Relaxed structures: Zn4S2SeTe

The amount of Cl in strained Zn4S2SeTe was varied, by putting it in place of one S atom (site 1 of 2) in cells of 32 and 16 atoms. In each cell the atoms and the lattice normal to the strained plane relaxed.

Zn4S2SeTe (Pmm2), under -3% of biaxial strain in the (010) plane ({100} on the underlying tetragonal axes), relaxed in PBEsol (VASP):
{"group": "Pmm2", "cell": {"a": 3.861, "b": 4.079, "c": 10.795}, "sites": [["S", "1b", 0, 0.5, 0.365], ["S", "1c", 0.5, 0, 0.1401], ["Se", "1c", 0.5, 0, 0.6047], ["Te", "1b", 0, 0.5, 0.8792], ["Zn", "1a", 0, 0, 0.2578], ["Zn", "1a", 0, 0, 0.7374], ["Zn", "1d", 0.5, 0.5, 0.0327], ["Zn", "1d", 0.5, 0.5, 0.4829]]}

Cl substituting for S (site 1 of 2) in Zn4S2SeTe (Pmm2), under -3% of biaxial strain in the (010) plane ({100} on the underlying tetragonal axes), 12.5% Cl, relaxed in PBEsol (VASP):
{"group": "Fmm2", "cell": {"a": 8.325, "b": 15.442, "c": 21.59}, "sites": [["Cl", "4a", 0, 0, 0.068], ["S", "4a", 0, 0, 0.5647], ["S", "8c", 0, 0.2495, 0.5699], ["S", "16e", 0.2486, 0.1252, 0.1809], ["Se", "16e", 0.2492, 0.1247, 0.4481], ["Te", "4a", 0, 0, 0.3119], ["Te", "4a", 0, 0, 0.8102], ["Te", "8c", 0, 0.2496, 0.3108], ["Zn", "8b", 0.25, 0.25, 0.1216], ["Zn", "8b", 0.25, 0.25, 0.3802], ["Zn", "8c", 0, 0.1239, 0.2331], ["Zn", "8c", 0, 0.1258, 0.7325], ["Zn", "8c", 0, 0.1277, 0.5075], ["Zn", "8c", 0, 0.1357, 0.0029], ["Zn", "8d", 0.2262, 0, 0.6259], ["Zn", "8d", 0.2482, 0, 0.8801]]}

Cl substituting for S (site 1 of 2) in Zn4S2SeTe (Pmm2), under -3% of biaxial strain in the (010) plane ({100} on the underlying tetragonal axes), 25% Cl, relaxed in PBEsol (VASP):
16
Lattice="3.8606 0 -4.2508 3.8606 0 4.2508 -3.8606 -10.7952 0" pbc="T T T"
Te 0 -9.467 -2.125
Zn 2.033 -5.368 -2.125
S 3.861 -3.941 -2.125
Zn 1.93 -0.381 -2.125
Zn 3.861 -2.676 -0.194
Zn 0 -8.003 -0.002
Zn 3.861 -8.003 0.002
Se -1.93 -6.51 0
Se 1.93 -6.51 0
S 1.93 -1.467 0
S 5.791 -1.467 0
Zn 0 -2.676 0.194
Te 0 -9.468 2.125
Zn 1.827 -5.368 2.125
Cl 3.861 -3.882 2.125
Zn 1.931 -0.381 2.125
